Relaxed structures: BeTiNi2

One point defect at a time was put into BeTiNi2: Ni-on-Ti antisite; Be-on-Ni antisite. The perfect cell has 32 atoms. Its lattice was held, and the atoms relaxed.

BeTiNi2 (P4/mmm), spin-polarized, relaxed in PBEsol (Quantum ESPRESSO):
{"group": "P4/mmm", "cell": {"a": 2.596, "c": 6.345}, "sites": [["Be", "1a", 0, 0, 0], ["Ni", "2h", 0.5, 0.5, 0.2066], ["Ti", "1b", 0, 0, 0.5]]}

A neutral Ni-on-Ti antisite in BeTiNi2 (P4/mmm), 32-atom cell, relaxed in PBEsol (Quantum ESPRESSO):
{"group": "I4/mmm", "cell": {"a": 7.343, "c": 12.689}, "sites": [["Be", "4d", 0, 0.5, 0.25], ["Be", "4e", 0, 0, 0.2552], ["Be", "8f", 0.25, 0.25, 0.25], ["Ni", "2a", 0, 0, 0], ["Ni", "16n", 0, 0.2443, 0.1465], ["Ni", "16n", 0, 0.2506, 0.3558], ["Ti", "2b", 0, 0, 0.5], ["Ti", "4c", 0, 0.5, 0], ["Ti", "8h", 0.2385, 0.2385, 0]]}

A neutral Be-on-Ni antisite in BeTiNi2 (P4/mmm), 32-atom cell, relaxed in PBEsol (Quantum ESPRESSO):
{"group": "I4mm", "cell": {"a": 7.343, "c": 12.689}, "sites": [["Be", "2a", 0, 0, 0.0982], ["Be", "8d", 0, 0.2503, 0.5005], ["Be", "8d", 0, 0.2537, 0.9984], ["Ni", "2a", 0, 0, 0.3978], ["Ni", "2a", 0, 0, 0.6035], ["Ni", "2a", 0, 0, 0.9016], ["Ni", "4b", 0, 0.5, 0.1036], ["Ni", "4b", 0, 0.5, 0.3963], ["Ni", "8c", 0.2463, 0.2463, 0.1032], ["Ni", "8c", 0.2497, 0.2497, 0.3967], ["Ti", "8d", 0, 0.2492, 0.7506], ["Ti", "8d", 0, 0.2499, 0.2504]]}
